Relaxed structures: Pb2ZrTiO6

In Pb2ZrTiO6, a fraction x of the Pb atoms was replaced by Sr. Every composition used one cell of 10 atoms with 2 of these sites, and the atoms and the lattice relaxed.

SrPbZrTiO6 (Pmm2), relaxed in r2SCAN (VASP) (doubtful):
{"group": "Pmm2", "cell": {"a": 5.658, "b": 5.679, "c": 4.203}, "sites": [["O", "1a", 0, 0, 0.0583], ["O", "1d", 0.5, 0.5, 0.0274], ["O", "4i", 0.244, 0.2391, 0.5583], ["Pb", "1b", 0, 0.5, 0.9287], ["Sr", "1c", 0.5, 0, 0.978], ["Ti", "1a", 0, 0, 0.4829], ["Zr", "1d", 0.5, 0.5, 0.5053]]}

Sr2ZrTiO6 (P4mm), unstable to distortion according to a learned potential, relaxed in r2SCAN (VASP) (doubtful):
{"group": "P4mm", "cell": {"a": 5.669, "c": 4.123}, "sites": [["O", "1a", 0, 0, 0.0442], ["O", "1b", 0.5, 0.5, 0.025], ["O", "4d", 0.2417, 0.2417, 0.541], ["Sr", "2c", 0, 0.5, 0.9892], ["Ti", "1a", 0, 0, 0.4858], ["Zr", "1b", 0.5, 0.5, 0.5166]]}
